Orthorhombic Er3Mn8B6 from first principles

The starting structure is that of Sr3Rh8B6 (Fmmm), with Sr replaced by Er, and Rh replaced by Mn.

VASP relaxed the atoms and the lattice in PBE, with PBE PAW potentials (B, Mn_pv, Er_3), a 520 eV cutoff, Gaussian smearing of 0.1 eV and 6×6×6 k-points along the computed cell's own vectors. The spins are collinear and spin–orbit coupling is left out, so no moment has an orbital part. An atom's moment is the part within a sphere round it, so the atoms' moments needn't add up to the cell's. In a test, such moments on V to Ni lay typically 0.2 to 0.4 μB from measured ordered moments. In a test, a search of spin orders like the one below ended with antiparallel spins for three in four known antiferromagnets, and with parallel ones for seven in eight ferromagnets.

Computing times, on virtual CPUs of a shared Intel Xeon server
Method | k-points | Work | Runs | Total CPU time
PBE (VASP) | 6×6×6 | 1 cell of 17 atoms, relaxed | 5 | 7.7 h
A total includes any relaxation, mostly from another method's geometry, and further runs for band edges, spin states, other properties or references, whose cells and meshes can differ.

The 4f electrons of Er are frozen in the core, as in Er³⁺, so no computed moment includes theirs. By Hund's rules the free ion has 9 μB, from spin and orbit together, and a crystal's field can lower that. The PBE formation energy is against the pure elements, each relaxed by the same method, and has no fitted corrections. In a test on known compounds, such values lay typically 0.05 eV per atom from measured enthalpies, and over 0.18 in one case of ten. It doesn't show whether the crystal is stable against other compounds.

The crystal is orthorhombic, Fmmm (No. 69), with a = 5.108 Å, b = 9.236 Å, c = 17.169 Å. These and the sites are of the conventional cell, and the computed one has 17 atoms.

Element | Site | Position | Spin moment in PBE, without the 4f electrons of Er (μB)
B | 16m | 0, 0.1450, 0.1759 | −0.10
B | 8h | 0, 0.1679, 0 | −0.12
Mn | 16j | 1/4, 1/4, 0.0902 | 1.96
Mn | 8i | 0, 0, 0.0821 | 1.70
Mn | 8f | 1/4, 1/4, 1/4 | 1.20
Er | 8i | 0, 0, 0.3174 | −0.12
Er | 4b | 0, 0, 1/2 | −0.18

Property | Method and value
Net spin moment of the 17-atom cell, without the 4f electrons of Er | PBE gives 12.85 μB
Formation energy | PBE gives −0.347 eV/atom
Volume | PBE gives 11.91 Å³ per atom

In PBE the state given has parallel spins, and no gap or one of under 0.1 eV. Its spins started with sizes of 4 μB on Mn. The crystal was first relaxed from a start with parallel spins, and two other patterns of signs were then tried at that geometry. The first state is the one given. The nearest other had antiparallel spins that cancel, and lay 51 meV per atom of Mn above it. An order that wasn't tried may lie lower. The relaxation kept the symmetry of the atoms and their starting spins. Any distortions of under 0.02 Å were then averaged out.